Relaxed structures: In2Ga2PAs3

One point defect at a time was put into In2Ga2PAs3: In vacancy; P-on-In antisite. The perfect cell has 32 atoms. Its lattice was held, and the atoms relaxed.

A neutral In vacancy in In2Ga2PAs3 (P-4m2), 32-atom cell, relaxed in r2SCAN (VASP):
{"group": "Imm2", "cell": {"a": 8.242, "b": 8.242, "c": 23.445}, "sites": [["As", "4c", 0.22, 0.5, 0.1237], ["As", "4c", 0.2473, 0, 0.1167], ["As", "4c", 0.2484, 0, 0.3814], ["As", "4c", 0.2491, 0.5, 0.3825], ["As", "4d", 0, 0.2475, 0.502], ["As", "4d", 0, 0.2502, 0.9998], ["Ga", "2a", 0, 0, 0.4411], ["Ga", "2a", 0, 0, 0.9406], ["Ga", "2b", 0, 0.5, 0.4423], ["Ga", "2b", 0, 0.5, 0.9399], ["Ga", "8e", 0.2468, 0.2588, 0.0617], ["In", "2a", 0, 0, 0.1902], ["In", "2a", 0, 0, 0.6828], ["In", "2b", 0, 0.5, 0.6869], ["In", "8e", 0.2405, 0.2513, 0.3107], ["P", "4d", 0, 0.2476, 0.7499], ["P", "4d", 0, 0.2687, 0.2441]]}

A neutral In vacancy in In2Ga2PAs3 (P-4m2), 32-atom cell, relaxed in PBEsol (VASP):
{"group": "Imm2", "cell": {"a": 8.224, "b": 8.224, "c": 23.375}, "sites": [["As", "4c", 0.2109, 0, 0.1265], ["As", "4c", 0.2455, 0.5, 0.1171], ["As", "4c", 0.2474, 0.5, 0.3803], ["As", "4c", 0.2481, 0, 0.3824], ["As", "4d", 0, 0.2492, 0.9998], ["As", "4d", 0, 0.2536, 0.5031], ["Ga", "2a", 0, 0, 0.4433], ["Ga", "2a", 0, 0, 0.9389], ["Ga", "2b", 0, 0.5, 0.441], ["Ga", "2b", 0, 0.5, 0.9403], ["Ga", "8e", 0.2456, 0.2389, 0.0628], ["In", "2a", 0, 0, 0.6872], ["In", "2b", 0, 0.5, 0.1923], ["In", "2b", 0, 0.5, 0.6818], ["In", "8e", 0.2379, 0.2476, 0.3095], ["P", "4d", 0, 0.2222, 0.2412], ["P", "4d", 0, 0.2536, 0.7497]]}

A neutral P-on-In antisite in In2Ga2PAs3 (P-4m2), 32-atom cell, relaxed in r2SCAN (VASP):
32
Lattice="0 8.242 0 -8.242 0 0 4.121 4.121 11.7225" pbc="T T T"
As -8.228 4.121 0.021
As -4.135 4.121 0.021
Ga -4.127 2.045 1.395
Ga 0.006 2.045 1.395
Ga -4.127 6.197 1.395
Ga 0.006 6.197 1.395
As -6.182 1.995 2.803
As -2.061 2.057 2.755
As -6.182 6.247 2.803
As -2.061 6.185 2.755
In -6.182 4.121 4.377
In -2.061 4.121 4.359
P -6.182 8.242 4.392
In -2.061 8.242 4.366
P -4.189 8.242 5.8
P 0.068 8.242 5.8
P -4.116 4.121 5.864
P -0.005 4.121 5.864
In -4.131 6.198 7.344
In 0.01 6.198 7.344
In -4.131 10.286 7.344
In 0.01 10.286 7.344
As -2.061 6.195 8.952
As 2.061 6.187 8.973
As -2.061 10.289 8.952
As 2.061 10.297 8.973
Ga -2.061 4.121 10.314
Ga 2.061 4.121 10.335
Ga -2.061 8.242 10.341
Ga 2.061 8.242 10.357
As -4.115 4.121 11.714
As -0.006 4.121 11.714

A neutral P-on-In antisite in In2Ga2PAs3 (P-4m2), 32-atom cell, relaxed in PBEsol (VASP):
32
Lattice="0 8.2241 0 -8.2241 0 0 4.112 4.112 11.6876" pbc="T T T"
As -8.195 4.112 0.043
As -4.141 4.112 0.043
Ga -4.122 2.029 1.402
Ga 0.01 2.029 1.402
Ga -4.122 6.195 1.402
Ga 0.01 6.195 1.402
As -2.056 2.054 2.748
As -2.056 6.17 2.748
As -6.168 1.974 2.832
As -6.168 6.25 2.832
In -6.168 4.112 4.377
In -2.056 4.112 4.352
P -6.168 8.224 4.393
In -2.056 8.224 4.352
P -4.206 8.224 5.741
P 0.094 8.224 5.741
P -4.106 4.112 5.852
P -0.006 4.112 5.852
In -4.134 6.194 7.309
In 0.022 6.194 7.309
In -4.134 10.254 7.309
In 0.022 10.254 7.309
As -2.056 6.194 8.9
As -2.056 10.254 8.9
As 2.056 6.185 8.951
As 2.056 10.263 8.951
Ga -2.056 4.112 10.254
Ga 2.056 4.112 10.295
Ga -2.056 8.224 10.307
Ga 2.056 8.224 10.355
As -4.1 4.112 11.669
As -0.012 4.112 11.669
